Relaxed structures: Ir4W4PO19

A second P atom was put on O sites at different distances from the first, in P-doped IrWO5. All runs used one cell of 28 atoms, in which the atoms and the lattice relaxed.

Ir4W4PO19 (Cm), relaxed in r2SCAN:
{"group": "Cm", "cell": {"a": 13.408, "b": 7.513, "c": 8.665, "beta": 120.66}, "sites": [["Ir", "2a", 0.1289, 0.5, 0.0785], ["Ir", "2a", 0.1391, 0, 0.0788], ["Ir", "2a", 0.3839, 0.5, 0.5643], ["Ir", "2a", 0.3865, 0, 0.5802], ["O", "2a", 0.0025, 0, 0.4855], ["O", "2a", 0.0098, 0.5, 0.5134], ["O", "2a", 0.0214, 0, 0.162], ["O", "2a", 0.2275, 0.5, 0.3422], ["O", "2a", 0.2354, 0, 0.3465], ["O", "2a", 0.2516, 0, 0.9929], ["O", "2a", 0.2633, 0, 0.6563], ["O", "2a", 0.2679, 0.5, 0.6479], ["O", "2a", 0.4833, 0, 0.8451], ["O", "2a", 0.4941, 0.5, 0.8338], ["O", "2a", 0.4951, 0, 0.1733], ["O", "4b", 0.1158, 0.2507, 0.4272], ["O", "4b", 0.1255, 0.2486, 0.0852], ["O", "4b", 0.3733, 0.2452, 0.9173], ["O", "4b", 0.387, 0.2498, 0.5701], ["P", "2a", 0.2506, 0.5, 0.9971], ["W", "2a", 0.1074, 0.5, 0.4306], ["W", "2a", 0.1119, 0, 0.4254], ["W", "2a", 0.3611, 0, 0.9317], ["W", "2a", 0.3756, 0.5, 0.9148]]}

Ir4W4PO19 (Cm), relaxed in PBEsol:
{"group": "Cm", "cell": {"a": 13.369, "b": 7.507, "c": 8.647, "beta": 120.59}, "sites": [["Ir", "2a", 0.1289, 0.5, 0.0782], ["Ir", "2a", 0.1398, 0, 0.0792], ["Ir", "2a", 0.3843, 0.5, 0.5629], ["Ir", "2a", 0.3868, 0, 0.58], ["O", "2a", 0.0014, 0, 0.4848], ["O", "2a", 0.0086, 0.5, 0.5128], ["O", "2a", 0.0215, 0, 0.1618], ["O", "2a", 0.228, 0.5, 0.342], ["O", "2a", 0.2357, 0, 0.3465], ["O", "2a", 0.2515, 0, 0.9951], ["O", "2a", 0.2639, 0, 0.6569], ["O", "2a", 0.2686, 0.5, 0.6475], ["O", "2a", 0.4826, 0, 0.845], ["O", "2a", 0.4949, 0, 0.1734], ["O", "2a", 0.495, 0.5, 0.8328], ["O", "4b", 0.1157, 0.2506, 0.4275], ["O", "4b", 0.1244, 0.2485, 0.085], ["O", "4b", 0.3718, 0.247, 0.9187], ["O", "4b", 0.3875, 0.2499, 0.5703], ["P", "2a", 0.251, 0.5, 0.9967], ["W", "2a", 0.1075, 0.5, 0.4303], ["W", "2a", 0.1122, 0, 0.4255], ["W", "2a", 0.361, 0, 0.9319], ["W", "2a", 0.378, 0.5, 0.9135]]}

Ir2W2PO9 (P1), close pair, relaxed in r2SCAN:
28
Lattice="-1.7753 -3.5443 -6.0428 1.9996 -3.9542 6.2126 -6.0006 0.0278 6.358" pbc="T T T"
O -1.055 -5.519 -1.925
Ir -4.717 -3.558 -1.077
Ir -0.817 -3.532 -1.069
O -2.78 -3.521 -0.644
O -0.616 -1.703 -0.275
O -4.899 -3.761 0.938
W -7.126 -3.765 1.015
O -0.927 -7.224 1.1
O -2.929 -5.527 1.227
O -0.91 -3.793 1.277
W -2.954 -3.652 1.401
O -2.989 -1.789 1.359
P -6.306 -5.315 2.958
O 0.968 -4.447 3.144
O -2.738 -7.333 3.204
O -2.99 -3.776 3.176
P -6.019 -3.176 3.236
Ir 0.981 -3.942 5.014
O -2.899 -1.894 4.969
Ir -2.97 -3.774 5.137
O -2.982 -5.656 5.187
O -4.949 -0.156 5.184
O -0.973 -3.979 5.459
O -4.888 -3.582 5.766
O -3.016 -3.863 7.21
O -4.879 -5.774 7.26
W -1.105 -3.833 7.485
W -5.049 -4.041 7.715

Ir2W2PO9 (P1), close pair, relaxed in PBEsol:
28
Lattice="-1.7777 -3.5338 -6.0286 1.9945 -3.9393 6.1984 -5.9734 0.0221 6.3361" pbc="T T T"
O -1.039 -5.504 -1.892
Ir -4.697 -3.546 -1.082
Ir -0.807 -3.531 -1.054
O -2.76 -3.506 -0.655
O -0.609 -1.706 -0.279
O -4.91 -3.752 0.933
W -7.087 -3.756 1.009
O -0.939 -7.213 1.085
O -2.934 -5.506 1.214
O -0.93 -3.766 1.293
O -3.002 -1.78 1.344
W -2.944 -3.644 1.391
P -6.296 -5.317 2.932
O 0.973 -4.442 3.148
O -2.728 -7.308 3.199
O -2.987 -3.762 3.175
P -5.991 -3.167 3.224
Ir 0.993 -3.927 5.003
O -2.875 -1.887 4.954
Ir -2.954 -3.759 5.115
O -2.972 -5.636 5.18
O -4.916 -0.185 5.153
O -0.961 -3.961 5.433
O -4.861 -3.592 5.727
O -3.022 -3.837 7.184
O -4.878 -5.766 7.258
W -1.101 -3.823 7.456
W -5.028 -4.006 7.691

Ir2W2PO9 (Pm), middle pair, relaxed in r2SCAN:
{"group": "Pm", "cell": {"a": 6.957, "b": 3.734, "c": 7.82, "beta": 107.04}, "sites": [["Ir", "1a", 0.1838, 0, 0.9209], ["Ir", "1a", 0.1982, 0, 0.4338], ["O", "1a", 0.1118, 0, 0.6557], ["O", "1a", 0.1413, 0, 0.1629], ["O", "1a", 0.5149, 0, 0.5099], ["O", "1a", 0.8374, 0, 0.8177], ["O", "1a", 0.8966, 0, 0.3512], ["O", "1b", 0.1494, 0.5, 0.9096], ["O", "1b", 0.2096, 0.5, 0.4359], ["O", "1b", 0.7991, 0.5, 0.5485], ["O", "1b", 0.8436, 0.5, 0.0691], ["P", "1a", 0.5028, 0, 0.0163], ["W", "1a", 0.7835, 0, 0.5766], ["W", "1a", 0.8281, 0, 0.092]]}

Ir2W2PO9 (Pm), middle pair, relaxed in PBEsol:
{"group": "Pm", "cell": {"a": 6.931, "b": 3.731, "c": 7.8, "beta": 106.97}, "sites": [["Ir", "1a", 0.1826, 0, 0.9212], ["Ir", "1a", 0.2002, 0, 0.4349], ["O", "1a", 0.1099, 0, 0.6555], ["O", "1a", 0.1439, 0, 0.1648], ["O", "1a", 0.5118, 0, 0.5107], ["O", "1a", 0.8358, 0, 0.8178], ["O", "1a", 0.8977, 0, 0.3509], ["O", "1b", 0.1486, 0.5, 0.91], ["O", "1b", 0.211, 0.5, 0.4372], ["O", "1b", 0.7964, 0.5, 0.5465], ["O", "1b", 0.8442, 0.5, 0.0686], ["P", "1a", 0.5035, 0, 0.015], ["W", "1a", 0.7831, 0, 0.5755], ["W", "1a", 0.8312, 0, 0.0913]]}

Ir2W2PO9 (Cm), far pair, relaxed in r2SCAN:
{"group": "Cm", "cell": {"a": 13.543, "b": 7.504, "c": 8.712, "beta": 118.78}, "sites": [["Ir", "2a", 0.1218, 0.5, 0.0774], ["Ir", "2a", 0.1331, 0, 0.0704], ["Ir", "2a", 0.3878, 0.5, 0.5584], ["Ir", "2a", 0.3902, 0, 0.58], ["O", "2a", 0.0034, 0, 0.4764], ["O", "2a", 0.022, 0, 0.1659], ["O", "2a", 0.0279, 0.5, 0.5516], ["O", "2a", 0.2275, 0.5, 0.3441], ["O", "2a", 0.2316, 0, 0.9603], ["O", "2a", 0.2335, 0, 0.3357], ["O", "2a", 0.2639, 0, 0.6423], ["O", "2a", 0.2829, 0.5, 0.6587], ["O", "2a", 0.4759, 0, 0.8393], ["O", "2a", 0.4929, 0.5, 0.8282], ["O", "4b", 0.1183, 0.2474, 0.0773], ["O", "4b", 0.129, 0.2482, 0.4514], ["O", "4b", 0.3627, 0.2523, 0.9043], ["O", "4b", 0.389, 0.2493, 0.5626], ["P", "2a", 0.2535, 0.5, 0.0066], ["P", "2a", 0.483, 0, 0.1877], ["W", "2a", 0.1163, 0, 0.4231], ["W", "2a", 0.1279, 0.5, 0.4737], ["W", "2a", 0.3451, 0, 0.908], ["W", "2a", 0.3818, 0.5, 0.921]]}

Ir2W2PO9 (Cm), far pair, relaxed in PBEsol:
{"group": "Cm", "cell": {"a": 13.542, "b": 7.496, "c": 8.693, "beta": 118.91}, "sites": [["Ir", "2a", 0.1217, 0.5, 0.0769], ["Ir", "2a", 0.1337, 0, 0.0707], ["Ir", "2a", 0.3879, 0.5, 0.5576], ["Ir", "2a", 0.3897, 0, 0.5789], ["O", "2a", 0.002, 0, 0.4762], ["O", "2a", 0.0222, 0, 0.1656], ["O", "2a", 0.0242, 0.5, 0.5467], ["O", "2a", 0.227, 0.5, 0.3446], ["O", "2a", 0.2332, 0, 0.3362], ["O", "2a", 0.2333, 0, 0.9657], ["O", "2a", 0.2644, 0, 0.6426], ["O", "2a", 0.2842, 0.5, 0.6593], ["O", "2a", 0.4754, 0, 0.8391], ["O", "2a", 0.4932, 0.5, 0.8271], ["O", "4b", 0.1185, 0.2473, 0.0762], ["O", "4b", 0.1281, 0.2481, 0.4524], ["O", "4b", 0.3632, 0.2518, 0.9073], ["O", "4b", 0.3881, 0.2494, 0.5609], ["P", "2a", 0.2541, 0.5, 0.006], ["P", "2a", 0.4866, 0, 0.1868], ["W", "2a", 0.1157, 0, 0.4233], ["W", "2a", 0.1278, 0.5, 0.4747], ["W", "2a", 0.3445, 0, 0.9071], ["W", "2a", 0.3833, 0.5, 0.9214]]}
